Relaxed structures: SrAg4

In SrAg4, a fraction x of the Sr atoms was replaced by Ba. Every composition used one cell of 15 atoms with 3 of these sites, and the atoms and the lattice relaxed.

SrAg4 (Fmmm), relaxed in PBEsol (VASP):
{"group": "Fmmm", "cell": {"a": 6.07, "b": 6.09, "c": 12.089}, "sites": [["Ag", "8f", 0.25, 0.25, 0.25], ["Ag", "8i", 0, 0, 0.3903], ["Sr", "4a", 0, 0, 0]]}

SrAg4 (Fmmm), relaxed in r2SCAN (VASP):
{"group": "Fmmm", "cell": {"a": 6.204, "b": 6.208, "c": 12.085}, "sites": [["Ag", "8f", 0.25, 0.25, 0.25], ["Ag", "8i", 0, 0, 0.3892], ["Sr", "4a", 0, 0, 0]]}

BaSr2Ag12 (Fmmm), relaxed in r2SCAN (VASP):
{"group": "Fmmm", "cell": {"a": 6.367, "b": 11.805, "c": 19.045}, "sites": [["Ag", "8f", 0.25, 0.25, 0.25], ["Ag", "8h", 0, 0.1154, 0.5], ["Ag", "16j", 0.25, 0.25, 0.0859], ["Ag", "16m", 0, 0.1129, 0.169], ["Ba", "4a", 0, 0, 0], ["Sr", "8i", 0, 0, 0.3334]]}

Ba2SrAg12 (Fmmm), relaxed in r2SCAN (VASP):
{"group": "Fmmm", "cell": {"a": 6.524, "b": 11.482, "c": 19.573}, "sites": [["Ag", "8f", 0.25, 0.25, 0.25], ["Ag", "8h", 0, 0.1158, 0], ["Ag", "16j", 0.25, 0.25, 0.0809], ["Ag", "16m", 0, 0.1182, 0.3355], ["Ba", "8i", 0, 0, 0.1667], ["Sr", "4b", 0, 0, 0.5]]}

BaAg4 (Fmmm), relaxed in PBEsol (VASP):
{"group": "Fmmm", "cell": {"a": 6.468, "b": 6.471, "c": 11.375}, "sites": [["Ag", "8f", 0.25, 0.25, 0.25], ["Ag", "8i", 0, 0, 0.3824], ["Ba", "4a", 0, 0, 0]]}
